Crystal record: Tl2VI6O18 (P-1)

The starting structure is that of Tl2TiI6O18 (R-3), with Ti replaced by V.

VASP relaxed the atoms and the lattice in PBE+U, with PBE PAW potentials (O, V_pv, I, Tl_d), a 520 eV cutoff, Gaussian smearing of 0.05 eV, U = 3.25 eV on V d and 3×3×3 k-points along the computed cell's own vectors. r2SCAN was run once at that geometry, with no U, from the same starting spins. The spins are collinear and spin–orbit coupling is left out, so no moment has an orbital part. An atom's moment is the part within a sphere round it, so the atoms' moments needn't add up to the cell's. In a test, such moments on V to Ni lay typically 0.2 to 0.4 μB from measured ordered moments.

Computing times, on virtual CPUs of a shared Intel Xeon server
Method | k-points | Work | Runs | Total CPU time
PBE+U (VASP) | 3×3×3 | 1 cell of 27 atoms, relaxed | 16 | 13 h
r2SCAN (VASP) | 3×3×3 | 1 cell of 27 atoms, fixed geometry | 1 | 1.8 h
A total includes any relaxation, mostly from another method's geometry, and further runs for band edges, spin states, other properties or references, whose cells and meshes can differ.

The PBE+U formation energy is against the pure elements, each relaxed by the same method but with no U on V. It includes the fitted corrections of Wang et al. (2021) that the Materials Project uses: −0.687 eV for each O and −1.700 eV for each V. In a test on known compounds, such values lay typically 0.05 eV per atom from measured enthalpies, and over 0.18 in one case of ten. It doesn't show whether the crystal is stable against other compounds.

The crystal is triclinic, P-1 (No. 2), with a = 7.719 Å, b = 7.821 Å, c = 7.822 Å, α = 97.2°, β = 96.7°, γ = 97.6°. These and the sites are of the conventional cell, and the computed one has 27 atoms.

Element | Site | Position | Spin moment in PBE+U (μB) | Spin moment in r2SCAN (μB)
O | 2i | 0.1869, 0.1583, 0.9470 | −0.03 | −0.04
O | 2i | 0.9531, 0.1917, 0.1713 | −0.01 | −0.01
O | 2i | 0.1733, 0.9510, 0.1939 | 0.01 | 0.01
O | 2i | 0.2115, 0.1098, 0.5949 | 0.00 | 0.00
O | 2i | 0.5927, 0.2062, 0.1110 | 0.00 | 0.00
O | 2i | 0.1103, 0.5958, 0.2084 | 0.00 | 0.00
O | 2i | 0.5960, 0.5991, 0.1814 | 0.00 | 0.00
O | 2i | 0.1892, 0.5975, 0.5967 | 0.00 | 0.00
O | 2i | 0.5913, 0.1857, 0.5978 | 0.00 | 0.00
V | 1a | 0, 0, 0 | 1.02 | 0.99
I | 2i | 0.3677, 0.1649, 0.7950 | 0.00 | 0.00
I | 2i | 0.7980, 0.3604, 0.1676 | 0.01 | 0.01
I | 2i | 0.1681, 0.7984, 0.3610 | 0.00 | 0.00
Tl | 2i | 0.3248, 0.3264, 0.3279 | 0.00 | 0.00

Property | Method and value
Net spin moment of the 27-atom cell | PBE+U gives 1.00 μB, r2SCAN gives 1.00 μB
Formation energy | PBE+U gives −1.060 eV/atom
Volume | PBE+U gives 17.04 Å³ per atom

In PBE+U the state given has parallel spins, and a gap at the computed k-points. Its spins started with sizes of 3 μB on V. The crystal was relaxed from a start with parallel spins. No other order was tried, so the true one is left open. While the symmetry was kept, the lowest of these states had partly filled d levels and no gap. So it was relaxed again with no symmetry, which lets the d orbitals fill otherwise. That lowered it by 17 meV per atom, and gave the structure and values here. The orders weren't compared again. Any distortions of under 0.02 Å were then averaged out. The crystal started in the space group R-3 and ended in P-1. That change may belong to this one state at 0 K, and need not be seen in a sample.